Computed properties of Ba3Sr3Zn2CdSn3 (Imm2)

Ba3Sr3Zn2CdSn3 was derived from BaSrZnSn (F-43m) by replacing 33.3% of the Zn by Cd in an ordered pattern.

The geometry is from r2SCAN (our DFT code, 500 eV cutoff) under symmetry constraints. Values from PBEsol (our DFT code), the machine-learned potential PET-OMat-S and BEEF-vdW (VASP) follow a separate relaxation.

Computing times, on virtual CPUs of a shared AMD EPYC server
Method | k-points | One run
r2SCAN (our DFT code) | 5×5×5 | 3 min on 1 CPU
PBEsol (our DFT code) | 5×5×5 | 2.1 min on 1 CPU
BEEF-vdW (VASP) | 5×5×5 | not given
r2SCAN+SOC (our DFT code) | 5×5×5 | 2.2 min on 4 CPUs
HSE06 (VASP) | 3×3×3 | not given
HSE12s (our DFT code) | 3×3×3 | 2.4 min on 2 CPUs
PET-OMat-S | n/a | under 1 s on 1 CPU
One run is the wall time to compute the 12-atom cell from scratch, at fixed geometry with those k-points, plus any analysis of its bands, orbitals and charges, which differs between methods. Semilocal runs correct the energies, forces and stresses of HSE12s (our DFT code) for a coarse k-mesh, and a single run's time leaves them out.

BEEF-vdW is a GGA with nonlocal correlation for dispersion forces, fitted with surface chemistry in mind.

Formation energy (eV/atom): r2SCAN gives −0.553, PBEsol gives −0.499, PET-OMat-S gives −0.487, BEEF-vdW gives −0.539
Volume per atom (Å³): r2SCAN gives 34.64, PBEsol gives 32.84, PET-OMat-S gives 35.45, BEEF-vdW gives 35.79
Bulk modulus (GPa): r2SCAN gives 29, PBEsol gives 30, PET-OMat-S gives 25, BEEF-vdW gives 25
Shear modulus (GPa): r2SCAN gives 20, PBEsol gives 20, PET-OMat-S gives 16, BEEF-vdW gives 18
Debye temperature from elasticity (K): r2SCAN gives 202, PBEsol gives 201, PET-OMat-S gives 180, BEEF-vdW gives 193

It has no band gap in r2SCAN.

At 0 K, PBEsol finds no imaginary vibration at the zone centre.

Orthorhombic, Imm2 (No. 44), with a = 5.805 Å, b = 17.417 Å, c = 8.221 Å
Cd 2b (0, 1/2, 0.249)
Zn 4d (0, 0.1673, 0.251)
Sr 4d (0, 0.3323, 0.502), 2a (0, 0, 0.497)
Sn 4d (0, 0.1655, 0.749), 2b (1/2, 0, 0.251)
Ba 2a (0, 0, 0.004), 4d (0, 0.3314, 0.998)